Relaxed structures: MgSiO3

In MgSiO3, one Mg atom in 6 was replaced by Al or Ga. All runs used one cell of 30 atoms, in which the atoms and the lattice relaxed.

Al substituting for Mg in MgSiO3 (C2/m), 1 in 6, spin-polarized, relaxed in PBE (VASP):
30
Lattice="-1.5051 0 6.1191 -5.5576 -4.2982 0.2618 5.5576 -4.2982 -0.2618" pbc="T T T"
O 1.803 -5.654 0.862
Mg 4.01 -4.301 0.901
O 1.878 -2.865 0.863
O -3.755 -4.375 1.123
Al -1.433 -2.865 1.149
Mg -1.548 -5.728 1.163
O -0.31 -7.164 1.47
O -0.351 -4.231 1.48
O -0.351 -1.5 1.48
Si 1.285 -7.164 1.883
Si 1.282 -4.287 1.919
Si 1.282 -1.444 1.919
O 2.967 -4.288 2.7
O -2.572 -2.865 2.883
O -2.591 -5.741 2.962
O 1.105 -5.733 3.168
O 1.09 -2.865 3.154
O -4.452 -4.296 3.43
Si -2.771 -7.164 4.219
Si -2.767 -4.336 4.199
Si -2.767 -1.395 4.199
O -1.198 -7.164 4.675
O -1.194 -4.302 4.655
O -1.194 -1.429 4.655
Mg 0.04 -2.865 4.944
Mg 0.042 -5.735 4.956
O 2.156 -4.277 4.996
Mg -5.516 -4.294 5.218
O -3.402 -5.752 5.258
O -3.348 -2.865 5.304

Ga substituting for Mg in MgSiO3 (C2/m), 1 in 6, spin-polarized, relaxed in PBE (VASP):
30
Lattice="-1.4789 0 6.2093 -5.5424 -4.2605 0.2395 5.5424 -4.2605 -0.2395" pbc="T T T"
O 1.854 -5.63 0.901
Mg 3.996 -4.272 0.914
O 1.944 -2.84 0.907
O -3.688 -4.311 1.141
Ga -1.422 -2.84 1.127
Mg -1.546 -5.669 1.154
O -0.297 -7.101 1.471
O -0.262 -4.266 1.484
O -0.262 -1.414 1.484
Si 1.285 -7.101 1.928
Si 1.324 -4.264 1.978
Si 1.324 -1.417 1.978
O 2.991 -4.263 2.774
O -2.552 -5.678 3.014
O -2.592 -2.84 3.007
O 1.09 -5.659 3.203
O 1.105 -2.84 3.199
O -4.453 -4.282 3.443
Si -2.769 -4.266 4.234
Si -2.769 -1.415 4.234
Si -2.759 -7.101 4.27
O -1.199 -7.101 4.768
O -1.212 -4.254 4.763
O -1.212 -1.427 4.763
Mg 0.056 -5.677 5.046
Mg 0.062 -2.84 5.043
O 2.121 -4.25 5.072
O -3.436 -2.84 5.244
O -3.421 -5.692 5.311
Mg -5.486 -4.264 5.285
